Relaxed structures: ZnSeO3

In ZnSeO3, one Zn atom in 8 was replaced by Ga or Cd. All runs used one cell of 40 atoms, in which the atoms and the lattice relaxed.

ZnSeO3 (Pnma), relaxed in r2SCAN:
{"group": "Pnma", "cell": {"a": 5.929, "b": 7.658, "c": 5.046}, "sites": [["O", "4c", 0.0745, 0.25, 0.1799], ["O", "8d", 0.1877, 0.0777, 0.6322], ["Se", "4c", 0.027, 0.25, 0.5161], ["Zn", "4a", 0, 0, 0]]}

ZnSeO3 (Pnma), relaxed in r2SCAN+D3(BJ):
{"group": "Pnma", "cell": {"a": 5.904, "b": 7.616, "c": 5.022}, "sites": [["O", "4c", 0.0737, 0.25, 0.1793], ["O", "8d", 0.1861, 0.0772, 0.6337], ["Se", "4c", 0.0243, 0.25, 0.5166], ["Zn", "4a", 0, 0, 0]]}

ZnSeO3 (Pnma), relaxed in HSE06:
{"group": "Pnma", "cell": {"a": 5.935, "b": 7.695, "c": 5.072}, "sites": [["O", "4c", 0.0755, 0.25, 0.1831], ["O", "8d", 0.188, 0.0797, 0.6297], ["Se", "4c", 0.0294, 0.25, 0.5151], ["Zn", "4a", 0, 0, 0]]}

Ga substituting for Zn in ZnSeO3 (Pnma), 1 in 8, relaxed in r2SCAN (doubtful: a missing or small moment may come from starting with too little spin, or none):
{"group": "P-1", "cell": {"a": 7.796, "b": 7.831, "c": 9.192, "alpha": 110.92, "beta": 110.7, "gamma": 99.15}, "sites": [["Ga", "1a", 0, 0, 0], ["O", "2i", 0.0153, 0.7006, 0.5785], ["O", "2i", 0.0516, 0.2451, 0.9209], ["O", "2i", 0.0719, 0.4961, 0.2504], ["O", "2i", 0.1212, 0.9331, 0.4223], ["O", "2i", 0.1868, 0.8677, 0.9214], ["O", "2i", 0.2474, 0.3205, 0.7471], ["O", "2i", 0.2554, 0.1808, 0.2538], ["O", "2i", 0.3196, 0.6284, 0.0787], ["O", "2i", 0.375, 0.5648, 0.5759], ["O", "2i", 0.4273, 0.0029, 0.7504], ["O", "2i", 0.4488, 0.2634, 0.0802], ["O", "2i", 0.4891, 0.8016, 0.4223], ["Se", "2i", 0.1029, 0.1318, 0.7487], ["Se", "2i", 0.1208, 0.6419, 0.7463], ["Se", "2i", 0.3819, 0.8521, 0.2493], ["Se", "2i", 0.4, 0.3729, 0.254], ["Zn", "1c", 0, 0.5, 0], ["Zn", "1d", 0.5, 0, 0], ["Zn", "1e", 0.5, 0.5, 0], ["Zn", "2i", 0.2484, 0.2501, 0.4995], ["Zn", "2i", 0.2507, 0.7505, 0.4993]]}

Ga substituting for Zn in ZnSeO3 (Pnma), 1 in 8, relaxed in PBEsol:
{"group": "P-1", "cell": {"a": 7.764, "b": 7.775, "c": 9.141, "alpha": 111.08, "beta": 110.89, "gamma": 98.8}, "sites": [["Ga", "1a", 0, 0, 0], ["O", "2i", 0.018, 0.7004, 0.5771], ["O", "2i", 0.05, 0.2376, 0.9217], ["O", "2i", 0.0738, 0.4961, 0.2503], ["O", "2i", 0.1231, 0.9384, 0.4242], ["O", "2i", 0.187, 0.8717, 0.9235], ["O", "2i", 0.2462, 0.3224, 0.7476], ["O", "2i", 0.2529, 0.1777, 0.2505], ["O", "2i", 0.3136, 0.6265, 0.077], ["O", "2i", 0.374, 0.5603, 0.5748], ["O", "2i", 0.4264, 0.0034, 0.7508], ["O", "2i", 0.4493, 0.2673, 0.0786], ["O", "2i", 0.4864, 0.801, 0.4238], ["Se", "2i", 0.1062, 0.1266, 0.7476], ["Se", "2i", 0.1237, 0.6392, 0.7468], ["Se", "2i", 0.3781, 0.8556, 0.2496], ["Se", "2i", 0.3958, 0.3765, 0.2533], ["Zn", "1c", 0, 0.5, 0], ["Zn", "1d", 0.5, 0, 0], ["Zn", "1e", 0.5, 0.5, 0], ["Zn", "2i", 0.2486, 0.2506, 0.4995], ["Zn", "2i", 0.2507, 0.7502, 0.4993]]}

Ga substituting for Zn in ZnSeO3 (Pnma), 1 in 8, relaxed in r2SCAN+D3(BJ) (doubtful: a missing or small moment may come from starting with too little spin, or none):
{"group": "P-1", "cell": {"a": 7.758, "b": 7.783, "c": 9.146, "alpha": 110.93, "beta": 110.75, "gamma": 99.17}, "sites": [["Ga", "1a", 0, 0, 0], ["O", "2i", 0.0165, 0.7004, 0.5779], ["O", "2i", 0.0517, 0.2418, 0.9215], ["O", "2i", 0.0723, 0.497, 0.2506], ["O", "2i", 0.1214, 0.9355, 0.4226], ["O", "2i", 0.1859, 0.8693, 0.9221], ["O", "2i", 0.248, 0.3209, 0.7479], ["O", "2i", 0.2535, 0.1799, 0.2519], ["O", "2i", 0.3164, 0.6282, 0.0781], ["O", "2i", 0.3751, 0.5629, 0.576], ["O", "2i", 0.4276, 0.0022, 0.7502], ["O", "2i", 0.4487, 0.2648, 0.0791], ["O", "2i", 0.4876, 0.8015, 0.4229], ["Se", "2i", 0.1045, 0.1293, 0.7487], ["Se", "2i", 0.1222, 0.6412, 0.7465], ["Se", "2i", 0.3797, 0.8536, 0.2497], ["Se", "2i", 0.3984, 0.3745, 0.2531], ["Zn", "1c", 0, 0.5, 0], ["Zn", "1d", 0.5, 0, 0], ["Zn", "1e", 0.5, 0.5, 0], ["Zn", "2i", 0.2484, 0.2498, 0.4994], ["Zn", "2i", 0.2507, 0.7502, 0.4991]]}

Ga substituting for Zn in ZnSeO3 (Pnma), 1 in 8, relaxed in HSE06 (doubtful: a missing or small moment may come from starting with too little spin, or none):
{"group": "P-1", "cell": {"a": 7.823, "b": 7.871, "c": 9.237, "alpha": 111.02, "beta": 110.69, "gamma": 98.94}, "sites": [["Ga", "1a", 0, 0, 0], ["O", "2i", 0.0147, 0.7003, 0.5802], ["O", "2i", 0.0519, 0.2483, 0.919], ["O", "2i", 0.0703, 0.4932, 0.2507], ["O", "2i", 0.1191, 0.9299, 0.4203], ["O", "2i", 0.1869, 0.8642, 0.9188], ["O", "2i", 0.2448, 0.3193, 0.7465], ["O", "2i", 0.2593, 0.183, 0.2561], ["O", "2i", 0.3234, 0.6305, 0.0809], ["O", "2i", 0.3771, 0.5679, 0.5777], ["O", "2i", 0.4278, 0.0058, 0.7503], ["O", "2i", 0.4482, 0.2622, 0.0826], ["O", "2i", 0.4896, 0.8018, 0.4203], ["Se", "2i", 0.1016, 0.1347, 0.7491], ["Se", "2i", 0.1194, 0.6424, 0.7458], ["Se", "2i", 0.3842, 0.8511, 0.2492], ["Se", "2i", 0.4012, 0.371, 0.2548], ["Zn", "1c", 0, 0.5, 0], ["Zn", "1d", 0.5, 0, 0], ["Zn", "1e", 0.5, 0.5, 0], ["Zn", "2i", 0.2485, 0.25, 0.4995], ["Zn", "2i", 0.2506, 0.7508, 0.4996]]}

Cd substituting for Zn in ZnSeO3 (Pnma), 1 in 8, relaxed in r2SCAN:
{"group": "P-1", "cell": {"a": 7.823, "b": 7.869, "c": 9.227, "alpha": 110.92, "beta": 110.45, "gamma": 99.39}, "sites": [["Cd", "1a", 0, 0, 0], ["O", "2i", 0.0154, 0.7006, 0.5788], ["O", "2i", 0.0513, 0.2504, 0.918], ["O", "2i", 0.0691, 0.4922, 0.2483], ["O", "2i", 0.1211, 0.9317, 0.4233], ["O", "2i", 0.2019, 0.862, 0.9186], ["O", "2i", 0.248, 0.3197, 0.7447], ["O", "2i", 0.2653, 0.1851, 0.2648], ["O", "2i", 0.3233, 0.6269, 0.0798], ["O", "2i", 0.3738, 0.5642, 0.5738], ["O", "2i", 0.4256, 0.0043, 0.7488], ["O", "2i", 0.4462, 0.2626, 0.0826], ["O", "2i", 0.4874, 0.8014, 0.4216], ["Se", "2i", 0.1011, 0.1343, 0.7474], ["Se", "2i", 0.1226, 0.6392, 0.7433], ["Se", "2i", 0.3833, 0.85, 0.2485], ["Se", "2i", 0.4027, 0.3739, 0.258], ["Zn", "1c", 0, 0.5, 0], ["Zn", "1d", 0.5, 0, 0], ["Zn", "1e", 0.5, 0.5, 0], ["Zn", "2i", 0.2489, 0.2504, 0.5], ["Zn", "2i", 0.2523, 0.7514, 0.4994]]}

Cd substituting for Zn in ZnSeO3 (Pnma), 1 in 8, relaxed in PBEsol:
{"group": "P-1", "cell": {"a": 7.791, "b": 7.835, "c": 9.182, "alpha": 111.22, "beta": 110.53, "gamma": 99.02}, "sites": [["Cd", "1a", 0, 0, 0], ["O", "2i", 0.0172, 0.7004, 0.5768], ["O", "2i", 0.051, 0.2477, 0.9185], ["O", "2i", 0.0706, 0.4919, 0.2485], ["O", "2i", 0.1227, 0.9362, 0.4253], ["O", "2i", 0.2045, 0.8635, 0.9197], ["O", "2i", 0.248, 0.3215, 0.7448], ["O", "2i", 0.2665, 0.1832, 0.2641], ["O", "2i", 0.3186, 0.6251, 0.0786], ["O", "2i", 0.3721, 0.5601, 0.5721], ["O", "2i", 0.4241, 0.0053, 0.7491], ["O", "2i", 0.4472, 0.2661, 0.0815], ["O", "2i", 0.4848, 0.8013, 0.423], ["Se", "2i", 0.1041, 0.131, 0.7466], ["Se", "2i", 0.1248, 0.6362, 0.7426], ["Se", "2i", 0.3804, 0.853, 0.2487], ["Se", "2i", 0.4003, 0.3774, 0.2585], ["Zn", "1c", 0, 0.5, 0], ["Zn", "1d", 0.5, 0, 0], ["Zn", "1e", 0.5, 0.5, 0], ["Zn", "2i", 0.2489, 0.2496, 0.4995], ["Zn", "2i", 0.2521, 0.7513, 0.4992]]}

Cd substituting for Zn in ZnSeO3 (Pnma), 1 in 8, relaxed in r2SCAN+D3(BJ):
{"group": "P-1", "cell": {"a": 7.789, "b": 7.833, "c": 9.181, "alpha": 110.93, "beta": 110.5, "gamma": 99.41}, "sites": [["Cd", "1a", 0, 0, 0], ["O", "2i", 0.0165, 0.7003, 0.5781], ["O", "2i", 0.0519, 0.2496, 0.9185], ["O", "2i", 0.0694, 0.493, 0.2488], ["O", "2i", 0.1211, 0.9337, 0.4236], ["O", "2i", 0.203, 0.8621, 0.9189], ["O", "2i", 0.2491, 0.3197, 0.7452], ["O", "2i", 0.2654, 0.1853, 0.2646], ["O", "2i", 0.321, 0.6269, 0.0794], ["O", "2i", 0.3735, 0.562, 0.5734], ["O", "2i", 0.4256, 0.0038, 0.7487], ["O", "2i", 0.4463, 0.2642, 0.0819], ["O", "2i", 0.4861, 0.8018, 0.4221], ["Se", "2i", 0.1025, 0.1328, 0.7478], ["Se", "2i", 0.1238, 0.6382, 0.7432], ["Se", "2i", 0.3816, 0.8512, 0.2485], ["Se", "2i", 0.4019, 0.3757, 0.2579], ["Zn", "1c", 0, 0.5, 0], ["Zn", "1d", 0.5, 0, 0], ["Zn", "1e", 0.5, 0.5, 0], ["Zn", "2i", 0.2489, 0.25, 0.4999], ["Zn", "2i", 0.2522, 0.7512, 0.4992]]}

Cd substituting for Zn in ZnSeO3 (Pnma), 1 in 8, relaxed in HSE06:
{"group": "P-1", "cell": {"a": 7.845, "b": 7.895, "c": 9.271, "alpha": 111.02, "beta": 110.47, "gamma": 99.12}, "sites": [["Cd", "1a", 0, 0, 0], ["O", "2i", 0.0149, 0.7003, 0.5808], ["O", "2i", 0.0509, 0.25, 0.9159], ["O", "2i", 0.0674, 0.4894, 0.2478], ["O", "2i", 0.1193, 0.9286, 0.4215], ["O", "2i", 0.1994, 0.8605, 0.9168], ["O", "2i", 0.245, 0.3186, 0.7442], ["O", "2i", 0.2665, 0.186, 0.2644], ["O", "2i", 0.3263, 0.6288, 0.0818], ["O", "2i", 0.376, 0.5671, 0.5757], ["O", "2i", 0.4266, 0.0071, 0.7489], ["O", "2i", 0.4463, 0.2618, 0.0849], ["O", "2i", 0.4881, 0.8011, 0.4196], ["Se", "2i", 0.0999, 0.136, 0.7468], ["Se", "2i", 0.1212, 0.6404, 0.7437], ["Se", "2i", 0.3853, 0.8491, 0.2487], ["Se", "2i", 0.4032, 0.3719, 0.2582], ["Zn", "1c", 0, 0.5, 0], ["Zn", "1d", 0.5, 0, 0], ["Zn", "1e", 0.5, 0.5, 0], ["Zn", "2i", 0.2491, 0.2514, 0.5], ["Zn", "2i", 0.2523, 0.7516, 0.4997]]}
